Relaxed structures: HfSeTe

In HfSeTe, every Hf atom was replaced by Ti or Zr. Each began in the structure of HfSeTe, and the atoms and the lattice relaxed within its symmetry.

HfSeTe (P-3m1), relaxed in r2SCAN+D3(BJ) (our DFT code):
{"group": "P-3m1", "cell": {"a": 3.846, "c": 13.05}, "sites": [["Hf", "1a", 0, 0, 0], ["Hf", "1b", 0, 0, 0.5], ["Se", "2d", "1/3", "2/3", 0.1163], ["Te", "2d", "1/3", "2/3", 0.6379]]}

HfSeTe (P-3m1), relaxed in LDA (GPAW):
{"group": "P-3m1", "cell": {"a": 3.73, "c": 12.559}, "sites": [["Hf", "1a", 0, 0, 0], ["Hf", "1b", 0, 0, 0.5], ["Se", "2d", "1/3", "2/3", 0.1232], ["Te", "2d", "1/3", "2/3", 0.645]]}

HfSeTe (P-3m1), relaxed in BEEF-vdW (VASP):
{"group": "P-3m1", "cell": {"a": 3.86, "c": 13.877}, "sites": [["Hf", "1a", 0, 0, 0], ["Hf", "1b", 0, 0, 0.5], ["Se", "2d", "1/3", "2/3", 0.1112], ["Te", "2d", "1/3", "2/3", 0.6322]]}

HfSeTe (P-3m1), relaxed in HSE06+D3(BJ) (our DFT code):
{"group": "P-3m1", "cell": {"a": 3.787, "c": 12.507}, "sites": [["Hf", "1a", 0, 0, 0], ["Hf", "1b", 0, 0, 0.5], ["Se", "2d", "1/3", "2/3", 0.1228], ["Te", "2d", "1/3", "2/3", 0.6444]]}

HfSeTe (P-3m1), relaxed in optB88-vdW (SIESTA):
{"group": "P-3m1", "cell": {"a": 3.879, "c": 13.172}, "sites": [["Hf", "1a", 0, 0, 0], ["Hf", "1b", 0, 0, 0.5], ["Se", "2d", "1/3", "2/3", 0.1167], ["Te", "2d", "1/3", "2/3", 0.6382]]}

TiSeTe (P-3m1), relaxed in r2SCAN+D3(BJ) (our DFT code):
{"group": "P-3m1", "cell": {"a": 3.645, "c": 12.642}, "sites": [["Se", "2d", "1/3", "2/3", 0.1169], ["Te", "2d", "1/3", "2/3", 0.6388], ["Ti", "1a", 0, 0, 0], ["Ti", "1b", 0, 0, 0.5]]}

TiSeTe (P-3m1), relaxed in LDA (GPAW):
{"group": "P-3m1", "cell": {"a": 3.538, "c": 12.141}, "sites": [["Se", "2d", "1/3", "2/3", 0.1236], ["Te", "2d", "1/3", "2/3", 0.6455], ["Ti", "1a", 0, 0, 0], ["Ti", "1b", 0, 0, 0.5]]}

TiSeTe (P-3m1), relaxed in BEEF-vdW (VASP):
{"group": "P-3m1", "cell": {"a": 3.67, "c": 13.225}, "sites": [["Se", "2d", "1/3", "2/3", 0.1138], ["Te", "2d", "1/3", "2/3", 0.6351], ["Ti", "1a", 0, 0, 0], ["Ti", "1b", 0, 0, 0.5]]}

TiSeTe (P-3m1), relaxed in r2SCAN+rVV10 (our DFT code):
{"group": "P-3m1", "cell": {"a": 3.653, "c": 12.722}, "sites": [["Se", "2d", "1/3", "2/3", 0.1162], ["Te", "2d", "1/3", "2/3", 0.6381], ["Ti", "1a", 0, 0, 0], ["Ti", "1b", 0, 0, 0.5]]}

TiSeTe (P-3m1), relaxed in HSE06+D3(BJ) (our DFT code):
{"group": "P-3m1", "cell": {"a": 3.557, "c": 12.143}, "sites": [["Se", "2d", "1/3", "2/3", 0.1227], ["Te", "2d", "1/3", "2/3", 0.645], ["Ti", "1a", 0, 0, 0], ["Ti", "1b", 0, 0, 0.5]]}

ZrSeTe (P-3m1), relaxed in r2SCAN+D3(BJ) (our DFT code):
{"group": "P-3m1", "cell": {"a": 3.865, "c": 12.997}, "sites": [["Se", "2d", "1/3", "2/3", 0.1181], ["Te", "2d", "1/3", "2/3", 0.6406], ["Zr", "1a", 0, 0, 0], ["Zr", "1b", 0, 0, 0.5]]}

ZrSeTe (P-3m1), relaxed in rVV10 (our DFT code):
{"group": "P-3m1", "cell": {"a": 3.893, "c": 13.042}, "sites": [["Se", "2d", "1/3", "2/3", 0.1204], ["Te", "2d", "1/3", "2/3", 0.6431], ["Zr", "1a", 0, 0, 0], ["Zr", "1b", 0, 0, 0.5]]}

ZrSeTe (P-3m1), relaxed in LDA (GPAW):
{"group": "P-3m1", "cell": {"a": 3.741, "c": 12.463}, "sites": [["Se", "2d", "1/3", "2/3", 0.1256], ["Te", "2d", "1/3", "2/3", 0.648], ["Zr", "1a", 0, 0, 0], ["Zr", "1b", 0, 0, 0.5]]}

ZrSeTe (P-3m1), relaxed in BEEF-vdW (VASP):
{"group": "P-3m1", "cell": {"a": 3.881, "c": 13.684}, "sites": [["Se", "2d", "1/3", "2/3", 0.1141], ["Te", "2d", "1/3", "2/3", 0.6359], ["Zr", "1a", 0, 0, 0], ["Zr", "1b", 0, 0, 0.5]]}

ZrSeTe (P-3m1), relaxed in r2SCAN+rVV10 (our DFT code):
{"group": "P-3m1", "cell": {"a": 3.868, "c": 13.021}, "sites": [["Se", "2d", "1/3", "2/3", 0.118], ["Te", "2d", "1/3", "2/3", 0.6404], ["Zr", "1a", 0, 0, 0], ["Zr", "1b", 0, 0, 0.5]]}

ZrSeTe (P-3m1), relaxed in HSE06+D3(BJ) (our DFT code):
{"group": "P-3m1", "cell": {"a": 3.783, "c": 12.457}, "sites": [["Se", "2d", "1/3", "2/3", 0.1247], ["Te", "2d", "1/3", "2/3", 0.647], ["Zr", "1a", 0, 0, 0], ["Zr", "1b", 0, 0, 0.5]]}

ZrSeTe (P-3m1), relaxed in optB88-vdW (SIESTA):
{"group": "P-3m1", "cell": {"a": 3.894, "c": 13.192}, "sites": [["Se", "2d", "1/3", "2/3", 0.1181], ["Te", "2d", "1/3", "2/3", 0.6403], ["Zr", "1a", 0, 0, 0], ["Zr", "1b", 0, 0, 0.5]]}

TiSeTe (P-3m1), held on the lattice of HfSeTe, relaxed in r2SCAN+D3(BJ) (our DFT code):
{"group": "P-3m1", "cell": {"a": 3.846, "c": 13.049}, "sites": [["Se", "2d", "1/3", "2/3", 0.1075], ["Te", "2d", "1/3", "2/3", 0.629], ["Ti", "1a", 0, 0, 0], ["Ti", "1b", 0, 0, 0.5]]}

TiSeTe (P-3m1), held on the lattice of HfSeTe, relaxed in rVV10 (our DFT code):
{"group": "P-3m1", "cell": {"a": 3.877, "c": 13.072}, "sites": [["Se", "2d", "1/3", "2/3", 0.1102], ["Te", "2d", "1/3", "2/3", 0.6318], ["Ti", "1a", 0, 0, 0], ["Ti", "1b", 0, 0, 0.5]]}

TiSeTe (P-3m1), held on the lattice of HfSeTe, relaxed in LDA (GPAW):
{"group": "P-3m1", "cell": {"a": 3.731, "c": 12.558}, "sites": [["Se", "2d", "1/3", "2/3", 0.1137], ["Te", "2d", "1/3", "2/3", 0.6354], ["Ti", "1a", 0, 0, 0], ["Ti", "1b", 0, 0, 0.5]]}

TiSeTe (P-3m1), held on the lattice of HfSeTe, relaxed in BEEF-vdW (VASP):
{"group": "P-3m1", "cell": {"a": 3.861, "c": 13.876}, "sites": [["Se", "2d", "1/3", "2/3", 0.1029], ["Te", "2d", "1/3", "2/3", 0.6234], ["Ti", "1a", 0, 0, 0], ["Ti", "1b", 0, 0, 0.5]]}

TiSeTe (P-3m1), held on the lattice of HfSeTe, relaxed in r2SCAN+rVV10 (our DFT code):
{"group": "P-3m1", "cell": {"a": 3.845, "c": 13.052}, "sites": [["Se", "2d", "1/3", "2/3", 0.1077], ["Te", "2d", "1/3", "2/3", 0.6292], ["Ti", "1a", 0, 0, 0], ["Ti", "1b", 0, 0, 0.5]]}

TiSeTe (P-3m1), held on the lattice of HfSeTe, relaxed in HSE06+D3(BJ) (our DFT code):
{"group": "P-3m1", "cell": {"a": 3.787, "c": 12.514}, "sites": [["Se", "2d", "1/3", "2/3", 0.1128], ["Te", "2d", "1/3", "2/3", 0.6342], ["Ti", "1a", 0, 0, 0], ["Ti", "1b", 0, 0, 0.5]]}
